PdAl2 (I4/mmm)

PdAl2 was derived from PdAl2 (Fm-3m) by relaxing it anew from a structure of space group I4/mmm.

Method
The geometry is from r2SCAN (VASP, 450 eV cutoff) under symmetry constraints. Single-point runs followed with RPA@r2SCAN (VASP). Values from PBEsol (VASP) and the machine-learned potential PET-OMAD-S follow a separate relaxation.

Computing times, on virtual CPUs of a shared Intel Xeon server
Method | k-points | One run
r2SCAN (VASP) | 12×12×12 | not given
PBEsol (VASP) | 12×12×12 | not given
RPA@r2SCAN (VASP) | n/a | not given
PET-OMAD-S | n/a | under 1 s on 1 CPU
PBEsol+DMFT (w2dynamics) | 12×12×12 | 3.7 min on 8 CPUs
One run is the wall time to compute the 3-atom cell from scratch, at fixed geometry with those k-points, plus any analysis of its bands, orbitals and charges, which differs between methods. The RPA's time for a cell covers about twenty starts of its program, on the primitive cell and several k-meshes, which count as one run. DMFT's k-points and times are for primitive cells, which can have fewer atoms, and one run covers its bands and all the iterations of its loop.

A machine-learned potential finds that this structure, once disturbed, distorts and gains at least 10 meV per atom. The RPA's numerical error is about 5 meV per atom in a crystal with a clear gap and 15 in one without, or at times three times that, so it doesn't resolve smaller differences. The Fermi velocity is from interpolated bands, which at times puts it 10 to 20% too low. The density of states is a broadened average over interpolated bands, and can be 20% or more from the value at the Fermi level itself.

Properties
Property | r2SCAN | PBEsol | RPA@r2SCAN | PET-OMAD-S
Formation energy (eV/atom) | −0.599 | −0.601 | −0.595 | −0.586
Volume per atom (Å³) | 14.88 | 14.86 | n/a | 14.87
Density of states at E_F (states/eV per atom) | 0.21 | 0.22 | n/a | n/a
Highest phonon at Γ (cm⁻¹) | n/a | 403 | n/a | 400
Mean Fermi velocity (10⁵ m/s) | 10.1 | 10.1 | n/a | n/a

It has no band gap in r2SCAN. Dynamical mean-field theory (PBEsol+DMFT in w2dynamics; U = 5.1 eV and J = 0.7 eV on Pd d) describes the paramagnet at 600 K. Such results depend on U and J. The paramagnet is a Fermi liquid. It has a mass enhancement of 1.0 and no large unscreened d moment.

Stability
At 0 K, PBEsol finds almost no stiffness against one strain, though optPBE-vdW in the program VASP finds no imaginary vibration at the zone centre. In r2SCAN another structure, of space group Fm-3m, lies 42 meV/atom lower.

Structure
{"space_group": "I4/mmm (No. 139)", "abc_angstrom": [3.316, 3.316, 8.12], "angles": [90, 90, 90], "sites": [["Al", "4e", 0, 0, 0.338], ["Pd", "2a", 0, 0, 0]]}